Relaxed structures: CoCu3

Films of CoCu3 with (11-20) faces were cut to different thicknesses. Each has the bulk's composition, and bare surfaces. Indices refer to the conventional cell of the ordered crystal (R-3m). On the cubic axes of the simpler crystal in which Co and Cu aren't told apart, (11-20) is of the type {110}. The in-plane lattice was held at the bulk's, and all atoms relaxed.

The (11-20) surface of CoCu3 (R-3m), 3.7 Å film, spin-polarized, relaxed in PBEsol:
12
Lattice="8.3845 0 0 -0.7387 4.2469 0 0 0 15.4888" pbc="T T F"
Cu 4.192 0 6.526
Cu 1.888 1.091 6.538
Cu 5.758 3.156 6.538
Co -0.369 2.123 6.684
Co 0 0 7.744
Cu 6.071 1.007 7.744
Cu 3.823 2.123 7.744
Cu 1.574 3.24 7.744
Co -0.369 2.123 8.805
Cu 4.192 0 8.962
Cu 1.888 1.091 8.95
Cu 5.758 3.156 8.95

The (11-20) surface of CoCu3 (R-3m), 5.0 Å film, spin-polarized, relaxed in PBEsol:
16
Lattice="8.3845 0 0 -0.7387 4.2469 0 0 0 16.7332" pbc="T T F"
Cu 4.192 0 6.548
Cu 1.888 1.082 6.556
Cu 5.758 3.164 6.556
Co -0.369 2.123 6.736
Co 0 0 7.709
Cu 6.087 1.017 7.684
Cu 3.823 2.123 7.676
Cu 1.558 3.23 7.684
Cu 1.928 1.107 9.049
Co -0.369 2.123 9.024
Cu 5.718 3.14 9.049
Cu 4.192 0 9.057
Co 0 0 9.997
Cu 6.127 1.041 10.177
Cu 3.823 2.123 10.185
Cu 1.518 3.206 10.177

The (11-20) surface of CoCu3 (R-3m), 6.2 Å film, spin-polarized, relaxed in PBEsol:
20
Lattice="8.3845 0 0 -0.7387 4.2469 0 0 0 17.9775" pbc="T T F"
Cu 4.192 0 6.525
Cu 1.881 1.072 6.54
Cu 5.764 3.175 6.54
Co -0.369 2.123 6.734
Cu 6.088 1.022 7.701
Cu 3.823 2.123 7.691
Cu 1.558 3.225 7.701
Co 0 0 7.757
Cu 4.192 0 8.989
Cu 1.909 1.101 8.989
Co -0.369 2.123 8.989
Cu 5.737 3.146 8.989
Co 0 0 10.221
Cu 6.088 1.022 10.277
Cu 3.823 2.123 10.287
Cu 1.558 3.225 10.277
Co -0.369 2.123 11.243
Cu 1.881 1.072 11.438
Cu 5.764 3.175 11.438
Cu 4.192 0 11.452

The (11-20) surface of CoCu3 (R-3m), 7.5 Å film, spin-polarized, relaxed in PBEsol:
24
Lattice="8.3845 0 0 -0.7387 4.2469 0 0 0 19.2219" pbc="T T F"
Cu 4.192 0 6.525
Cu 1.885 1.08 6.54
Cu 5.761 3.167 6.54
Co -0.369 2.123 6.77
Co 0 0 7.737
Cu 6.085 1.019 7.692
Cu 3.823 2.123 7.671
Cu 1.56 3.228 7.692
Cu 4.192 0 8.999
Cu 1.907 1.101 8.992
Cu 5.739 3.146 8.992
Co -0.369 2.123 9.052
Co 0 0 10.17
Cu 6.109 1.023 10.23
Cu 3.823 2.123 10.223
Cu 1.537 3.224 10.23
Cu 1.93 1.105 11.53
Co -0.369 2.123 11.485
Cu 5.716 3.142 11.53
Cu 4.192 0 11.551
Co 0 0 12.451
Cu 6.13 1.044 12.682
Cu 3.823 2.123 12.697
Cu 1.515 3.203 12.682
